Relaxed structures: CuAl7

One point defect at a time was put into CuAl7: Al vacancy (next to 10 Al and 2 Cu); Cu-on-Al antisite (next to 10 Al and 2 Cu). The perfect cell has 64 atoms. Its lattice was held, and the atoms relaxed.

CuAl7 (Fm-3m), relaxed in r2SCAN:
{"group": "Fm-3m", "cell": {"a": 7.877}, "sites": [["Al", "4b", 0, 0, 0.5], ["Al", "24d", 0, 0.25, 0.25], ["Cu", "4a", 0, 0, 0]]}

CuAl7 (Fm-3m), relaxed in PBEsol:
{"group": "Fm-3m", "cell": {"a": 7.899}, "sites": [["Al", "4b", 0, 0, 0.5], ["Al", "24d", 0, 0.25, 0.25], ["Cu", "4a", 0, 0, 0]]}

CuAl7 (Fm-3m), relaxed in r2SCAN+D3(BJ)-ATM:
{"group": "Fm-3m", "cell": {"a": 7.84}, "sites": [["Al", "4b", 0, 0, 0.5], ["Al", "24d", 0, 0.25, 0.25], ["Cu", "4a", 0, 0, 0]]}

A neutral Al vacancy (next to 10 Al and 2 Cu) in CuAl7 (Fm-3m), 64-atom cell, relaxed in r2SCAN:
{"group": "Immm", "cell": {"a": 11.14, "b": 11.14, "c": 15.754}, "sites": [["Al", "2a", 0, 0, 0], ["Al", "2c", 0, 0, 0.5], ["Al", "2d", 0, 0.5, 0], ["Al", "4g", 0, 0.2513, 0], ["Al", "4h", 0, 0.253, 0.5], ["Al", "4i", 0, 0, 0.2498], ["Al", "4j", 0, 0.5, 0.2513], ["Al", "8k", 0.25, 0.25, 0.25], ["Al", "8m", 0.2497, 0.5, 0.2505], ["Al", "8n", 0.2492, 0.251, 0], ["Al", "16o", 0.1239, 0.3778, 0.379], ["Al", "16o", 0.1248, 0.3757, 0.1253], ["Al", "16o", 0.1248, 0.1255, 0.125], ["Al", "16o", 0.125, 0.1251, 0.3747], ["Cu", "4e", 0.2425, 0, 0], ["Cu", "4f", 0.2489, 0, 0.5], ["Cu", "8l", 0, 0.2503, 0.2486]]}

A neutral Al vacancy (next to 10 Al and 2 Cu) in CuAl7 (Fm-3m), 64-atom cell, relaxed in PBEsol:
{"group": "Immm", "cell": {"a": 11.171, "b": 11.171, "c": 15.798}, "sites": [["Al", "2a", 0, 0, 0], ["Al", "2c", 0, 0, 0.5], ["Al", "2d", 0, 0.5, 0], ["Al", "4g", 0, 0.2516, 0], ["Al", "4h", 0, 0.2529, 0.5], ["Al", "4i", 0, 0, 0.2497], ["Al", "4j", 0, 0.5, 0.2518], ["Al", "8k", 0.25, 0.25, 0.25], ["Al", "8m", 0.2496, 0.5, 0.2508], ["Al", "8n", 0.2488, 0.252, 0], ["Al", "16o", 0.1239, 0.3783, 0.3801], ["Al", "16o", 0.1246, 0.3758, 0.1256], ["Al", "16o", 0.1248, 0.1257, 0.1249], ["Al", "16o", 0.125, 0.1252, 0.3746], ["Cu", "4e", 0.2422, 0, 0], ["Cu", "4f", 0.2487, 0, 0.5], ["Cu", "8l", 0, 0.2505, 0.2485]]}

A neutral Al vacancy (next to 10 Al and 2 Cu) in CuAl7 (Fm-3m), 64-atom cell, relaxed in r2SCAN+D3(BJ)-ATM:
{"group": "Immm", "cell": {"a": 11.088, "b": 11.088, "c": 15.681}, "sites": [["Al", "2a", 0, 0, 0], ["Al", "2c", 0, 0, 0.5], ["Al", "2d", 0, 0.5, 0], ["Al", "4g", 0, 0.2512, 0], ["Al", "4h", 0, 0.253, 0.5], ["Al", "4i", 0, 0, 0.2498], ["Al", "4j", 0, 0.5, 0.2513], ["Al", "8k", 0.25, 0.25, 0.25], ["Al", "8m", 0.2497, 0.5, 0.2505], ["Al", "8n", 0.2492, 0.2511, 0], ["Al", "16o", 0.1238, 0.3779, 0.3792], ["Al", "16o", 0.1248, 0.3757, 0.1253], ["Al", "16o", 0.1248, 0.1255, 0.125], ["Al", "16o", 0.125, 0.1251, 0.3747], ["Cu", "4e", 0.2431, 0, 0], ["Cu", "4f", 0.249, 0, 0.5], ["Cu", "8l", 0, 0.2503, 0.2487]]}

A neutral Cu-on-Al antisite (next to 10 Al and 2 Cu) in CuAl7 (Fm-3m), 64-atom cell, relaxed in r2SCAN:
{"group": "Immm", "cell": {"a": 11.14, "b": 11.14, "c": 15.754}, "sites": [["Al", "2a", 0, 0, 0], ["Al", "2c", 0, 0, 0.5], ["Al", "2d", 0, 0.5, 0], ["Al", "4g", 0, 0.2509, 0], ["Al", "4h", 0, 0.2531, 0.5], ["Al", "4i", 0, 0, 0.2501], ["Al", "4j", 0, 0.5, 0.2507], ["Al", "8k", 0.25, 0.25, 0.25], ["Al", "8m", 0.2499, 0, 0.2492], ["Al", "8n", 0.2492, 0.252, 0], ["Al", "16o", 0.1245, 0.1258, 0.375], ["Al", "16o", 0.1245, 0.3775, 0.3785], ["Al", "16o", 0.125, 0.3756, 0.1253], ["Al", "16o", 0.125, 0.1254, 0.1249], ["Cu", "2b", 0, 0.5, 0.5], ["Cu", "4e", 0.2457, 0, 0], ["Cu", "4f", 0.2497, 0, 0.5], ["Cu", "8l", 0, 0.2525, 0.2511]]}

A neutral Cu-on-Al antisite (next to 10 Al and 2 Cu) in CuAl7 (Fm-3m), 64-atom cell, relaxed in PBEsol:
{"group": "Immm", "cell": {"a": 11.171, "b": 11.171, "c": 15.798}, "sites": [["Al", "2a", 0, 0, 0], ["Al", "2c", 0, 0, 0.5], ["Al", "2d", 0, 0.5, 0], ["Al", "4g", 0, 0.2512, 0], ["Al", "4h", 0, 0.2533, 0.5], ["Al", "4i", 0, 0, 0.2499], ["Al", "4j", 0, 0.5, 0.2509], ["Al", "8k", 0.25, 0.25, 0.25], ["Al", "8m", 0.2499, 0, 0.249], ["Al", "8n", 0.2491, 0.2525, 0], ["Al", "16o", 0.1244, 0.126, 0.3749], ["Al", "16o", 0.1245, 0.3778, 0.379], ["Al", "16o", 0.125, 0.1256, 0.1249], ["Al", "16o", 0.125, 0.3758, 0.1254], ["Cu", "2b", 0, 0.5, 0.5], ["Cu", "4e", 0.2456, 0, 0], ["Cu", "4f", 0.2496, 0, 0.5], ["Cu", "8l", 0, 0.2531, 0.2514]]}

A neutral Cu-on-Al antisite (next to 10 Al and 2 Cu) in CuAl7 (Fm-3m), 64-atom cell, relaxed in r2SCAN+D3(BJ)-ATM:
{"group": "Immm", "cell": {"a": 11.088, "b": 11.088, "c": 15.681}, "sites": [["Al", "2a", 0, 0, 0], ["Al", "2c", 0, 0, 0.5], ["Al", "2d", 0, 0.5, 0], ["Al", "4g", 0, 0.2508, 0], ["Al", "4h", 0, 0.253, 0.5], ["Al", "4i", 0, 0, 0.2501], ["Al", "4j", 0, 0.5, 0.2507], ["Al", "8k", 0.25, 0.25, 0.25], ["Al", "8m", 0.25, 0.5, 0.2508], ["Al", "8n", 0.2492, 0.252, 0], ["Al", "16o", 0.1245, 0.3775, 0.3785], ["Al", "16o", 0.1245, 0.1258, 0.3751], ["Al", "16o", 0.125, 0.3756, 0.1253], ["Al", "16o", 0.125, 0.1254, 0.125], ["Cu", "2b", 0, 0.5, 0.5], ["Cu", "4e", 0.246, 0, 0], ["Cu", "4f", 0.2499, 0, 0.5], ["Cu", "8l", 0, 0.2523, 0.2511]]}
